Relaxed structures: In2GaAlN4

In In2GaAlN4, one In atom in 8 (site 1 of 2) was replaced by Cd or Pb. All runs used one cell of 32 atoms, in which the atoms and the lattice relaxed.

Cd substituting for In (site 1 of 2) in In2GaAlN4 (I-4), 1 in 8, spin-polarized, relaxed in PBE (Quantum ESPRESSO):
{"group": "I-4", "cell": {"a": 6.759, "c": 18.784}, "sites": [["Al", "8g", 0.2484, 0.2488, 0.3746], ["Cd", "2a", 0, 0, 0], ["Ga", "4e", 0, 0, 0.2493], ["Ga", "4f", 0, 0.5, 0.5009], ["In", "2b", 0, 0, 0.5], ["In", "2c", 0, 0.5, 0.25], ["In", "2d", 0, 0.5, 0.75], ["In", "8g", 0.249, 0.2497, 0.1248], ["N", "8g", 0.0227, 0.2311, 0.3131], ["N", "8g", 0.0231, 0.733, 0.5642], ["N", "8g", 0.024, 0.233, 0.8142], ["N", "8g", 0.0242, 0.7227, 0.0661]]}

Pb substituting for In (site 1 of 2) in In2GaAlN4 (I-4), 1 in 8, spin-polarized, relaxed in PBE (Quantum ESPRESSO):
{"group": "I-4", "cell": {"a": 6.794, "c": 18.821}, "sites": [["Al", "8g", 0.2472, 0.7521, 0.6264], ["Ga", "4e", 0, 0, 0.2484], ["Ga", "4f", 0, 0.5, 0.5007], ["In", "2b", 0, 0, 0.5], ["In", "2c", 0, 0.5, 0.25], ["In", "2d", 0, 0.5, 0.75], ["In", "8g", 0.2475, 0.2476, 0.6263], ["N", "8g", 0.0234, 0.2336, 0.8146], ["N", "8g", 0.0236, 0.7211, 0.0673], ["N", "8g", 0.0239, 0.2301, 0.3123], ["N", "8g", 0.0241, 0.7329, 0.564], ["Pb", "2a", 0, 0, 0]]}
